Relaxed structures: SnGeSiN4

One point defect at a time was put into SnGeSiN4: N vacancy (site 1 of 4); N vacancy (site 2 of 4); Li interstitial. The perfect cell has 28 atoms. Its lattice was held, and the atoms relaxed.

A neutral N vacancy (site 1 of 4) in SnGeSiN4 (Cc), 28-atom cell, spin-polarized, relaxed in PBEsol (VASP):
27
Lattice="6.8898 0 -0.0136 0.0096 -4.9647 -4.8696 0.0096 4.9647 -4.8696" pbc="T T T"
Si 6.895 -0.644 -7.948
N 5.422 0.22 -7.27
N 1.484 -0.136 -7.163
N 3.418 -2.192 -7.11
Sn 1.712 1.82 -6.716
Ge 6.023 3.644 -6.139
Ge 2.524 -1.122 -5.942
Si 5.213 0.628 -5.486
N 5.01 2.364 -5.25
N 5.452 -2.772 -4.786
N 3.747 -0.177 -4.812
N 1.875 2.158 -4.77
N 0.235 4.58 -4.846
N 3.195 -4.715 -4.635
N 6.644 0.183 -4.627
Sn 0.351 -1.841 -4.496
Sn 3.453 3.228 -4.203
Ge 4.399 -3.633 -3.612
Ge 0.854 1.267 -3.582
Si 3.463 -0.614 -3.093
N 3.26 -2.346 -2.906
N 6.776 2.598 -2.678
N 0.113 -2.166 -2.491
N 1.959 0.196 -2.398
N 4.867 -0.182 -2.179
Sn 5.093 1.785 -1.807
Si 1.674 0.472 -0.635

A neutral N vacancy (site 2 of 4) in SnGeSiN4 (Cc), 28-atom cell, spin-polarized, relaxed in PBEsol (VASP):
27
Lattice="6.8898 0 -0.0136 0.0096 -4.9647 -4.8696 0.0096 4.9647 -4.8696" pbc="T T T"
Ge 4.458 1.192 -8.436
Si 0.044 -0.642 -7.888
N 3.565 -2.098 -7.38
N 1.555 -0.217 -7.11
N 5.568 0.281 -7.144
Sn 1.752 1.77 -6.716
Ge 2.667 -1.343 -6.045
Ge 6.003 3.625 -6.033
Si 5.17 0.68 -5.429
N 1.655 -2.731 -5.211
N 4.955 2.399 -5.152
N 5.273 -2.833 -4.882
N 3.72 -0.285 -4.816
N 1.935 2.193 -4.802
N 0.178 4.699 -4.807
N 6.62 0.223 -4.551
Sn 6.893 -1.794 -4.357
Sn 3.34 3.632 -4.396
Ge 0.942 1.321 -3.616
Si 3.45 -0.691 -3.083
N 3.351 -2.424 -2.821
N 6.813 2.605 -2.749
N 0.132 -2.145 -2.39
N 1.975 0.206 -2.432
N 4.801 -0.216 -2.092
Sn 5.123 1.786 -1.989
Si 1.591 0.514 -0.722

A neutral Li interstitial in SnGeSiN4 (Cc), 28-atom cell, relaxed in PBEsol (VASP):
29
Lattice="6.8898 0 -0.0136 0.0096 -4.9647 -4.8696 0.0096 4.9647 -4.8696" pbc="T T T"
Si 6.844 -0.632 -7.967
N 3.577 -2.191 -7.178
N 5.381 0.253 -7.239
N 1.437 -0.233 -7.141
Sn 1.726 1.72 -6.722
Li 4.781 -1.266 -6.071
Ge 2.433 -1.332 -6.032
Ge 6.054 3.648 -6.033
Si 5.17 0.782 -5.457
N 1.48 -2.68 -5.247
N 4.988 2.436 -5.173
N 5.241 -2.778 -4.905
N 3.7 -0.2 -4.852
N 1.812 2.185 -4.802
N 0.208 4.719 -4.836
N 3.179 -4.758 -4.685
N 6.61 0.227 -4.646
Sn 6.853 -1.768 -4.274
Sn 3.384 3.231 -4.234
Ge 4.29 -3.67 -3.647
Ge 0.864 1.287 -3.581
Si 3.392 -0.671 -3.122
N 3.241 -2.382 -2.855
N 6.688 2.614 -2.798
N 0.072 -2.263 -2.355
N 1.953 0.206 -2.404
N 4.881 -0.375 -2.273
Sn 5.156 1.543 -1.96
Si 1.683 0.585 -0.65
